Relaxed structures: As2Sb2SeTe5

Biaxial strain was applied to As2Sb2SeTe5 in the (001) plane. Positive strain is tensile. Indices refer to the conventional cell of the ordered crystal (Pm). On the hexagonal axes of the simpler crystal in which Se and Te aren't told apart, (001) is of the type {0001}. The atoms and the rest of the lattice relaxed, so that the only stress is the imposed one.

As2Sb2SeTe5 (Pm), -1% biaxial strain in the (001) plane, relaxed in PBE+D3(BJ) (VASP):
{"group": "Pm", "cell": {"a": 7.051, "b": 4.077, "c": 10.058, "beta": 103.17}, "sites": [["As", "1a", 0.6081, 0, 0.7998], ["As", "1b", 0.087, 0.5, 0.7957], ["Sb", "1a", 0.3979, 0, 0.1906], ["Sb", "1b", 0.8946, 0.5, 0.195], ["Se", "1b", 0.7255, 0.5, 0.6603], ["Te", "1a", 0.2154, 0, 0.6408], ["Te", "1a", 0.7876, 0, 0.3804], ["Te", "1a", 0.995, 0, 0.9855], ["Te", "1b", 0.2949, 0.5, 0.3757], ["Te", "1b", 0.4941, 0.5, 0.9761]]}

As2Sb2SeTe5 (Pm), -0.5% biaxial strain in the (001) plane, relaxed in PBE+D3(BJ) (VASP):
{"group": "Pm", "cell": {"a": 7.086, "b": 4.098, "c": 10.009, "beta": 103.3}, "sites": [["As", "1a", 0.6083, 0, 0.8003], ["As", "1b", 0.0855, 0.5, 0.7948], ["Sb", "1a", 0.3982, 0, 0.1916], ["Sb", "1b", 0.894, 0.5, 0.1944], ["Se", "1b", 0.7258, 0.5, 0.6599], ["Te", "1a", 0.2156, 0, 0.6407], ["Te", "1a", 0.7881, 0, 0.3806], ["Te", "1a", 0.9952, 0, 0.9855], ["Te", "1b", 0.2949, 0.5, 0.3762], ["Te", "1b", 0.4944, 0.5, 0.976]]}

As2Sb2SeTe5 (Pm), +0.5% biaxial strain in the (001) plane, relaxed in PBE+D3(BJ) (VASP):
{"group": "Pm", "cell": {"a": 7.158, "b": 4.139, "c": 9.912, "beta": 103.55}, "sites": [["As", "1a", 0.6087, 0, 0.8013], ["As", "1b", 0.0822, 0.5, 0.7926], ["Sb", "1a", 0.3989, 0, 0.1938], ["Sb", "1b", 0.8929, 0.5, 0.1934], ["Se", "1b", 0.7267, 0.5, 0.659], ["Te", "1a", 0.2154, 0, 0.6402], ["Te", "1a", 0.789, 0, 0.381], ["Te", "1a", 0.9955, 0, 0.9852], ["Te", "1b", 0.2952, 0.5, 0.3776], ["Te", "1b", 0.4954, 0.5, 0.976]]}

As2Sb2SeTe5 (Pm), +1% biaxial strain in the (001) plane, relaxed in PBE+D3(BJ) (VASP):
{"group": "Pm", "cell": {"a": 7.193, "b": 4.159, "c": 9.859, "beta": 103.68}, "sites": [["As", "1a", 0.609, 0, 0.8016], ["As", "1b", 0.0806, 0.5, 0.7917], ["Sb", "1a", 0.3993, 0, 0.1947], ["Sb", "1b", 0.8922, 0.5, 0.193], ["Se", "1b", 0.7272, 0.5, 0.6585], ["Te", "1a", 0.2155, 0, 0.6401], ["Te", "1a", 0.7893, 0, 0.3813], ["Te", "1a", 0.9956, 0, 0.9853], ["Te", "1b", 0.2953, 0.5, 0.3781], ["Te", "1b", 0.496, 0.5, 0.9758]]}

As2Sb2SeTe5 (Pm), +1% biaxial strain in the (001) plane, other dimensions held, relaxed in PBE+D3(BJ) (VASP):
{"group": "Pm", "cell": {"a": 7.193, "b": 4.159, "c": 9.962, "beta": 103.54}, "sites": [["As", "1a", 0.6103, 0, 0.8038], ["As", "1b", 0.0808, 0.5, 0.7917], ["Sb", "1a", 0.3995, 0, 0.1947], ["Sb", "1b", 0.8917, 0.5, 0.1909], ["Se", "1b", 0.7279, 0.5, 0.6613], ["Te", "1a", 0.2159, 0, 0.6418], ["Te", "1a", 0.7888, 0, 0.3782], ["Te", "1a", 0.9956, 0, 0.9851], ["Te", "1b", 0.2936, 0.5, 0.3758], ["Te", "1b", 0.4959, 0.5, 0.9766]]}
